Relaxed structures: CoCuSn2

Films of CoCuSn2 with (11-20) faces were cut to different thicknesses. Each has the bulk's composition, and bare surfaces. The in-plane lattice was held at the bulk's, and all atoms relaxed.

The (11-20) surface of CoCuSn2 (P-3m1), 4.0 Å film, relaxed in PBEsol:
8
Lattice="5.0374 0 0 0 6.8927 0 0 0 14.9898" pbc="T T F"
Sn 3.938 1.723 6.075
Sn 1.099 5.17 6.075
Co 0 0 7.496
Cu 2.519 0 7.496
Co 0 3.446 7.494
Cu 2.519 3.446 7.494
Sn 1.099 1.724 8.915
Sn 3.938 5.169 8.915

The (11-20) surface of CoCuSn2 (P-3m1), 8.0 Å film, relaxed in PBEsol:
16
Lattice="5.0374 0 0 0 6.8927 0 0 0 18.9693" pbc="T T F"
Sn 3.861 1.225 6.513
Sn 1.176 5.668 6.513
Co 0 3.446 6.595
Cu 2.519 3.446 6.575
Co 0 0 8.387
Cu 2.519 0 8.462
Sn 1.121 2.306 8.528
Sn 3.916 4.587 8.528
Sn 3.916 1.14 10.441
Sn 1.121 5.752 10.441
Cu 2.519 3.446 10.507
Co 0 3.446 10.582
Co 0 0 12.374
Cu 2.519 0 12.395
Sn 1.176 2.221 12.456
Sn 3.861 4.671 12.456
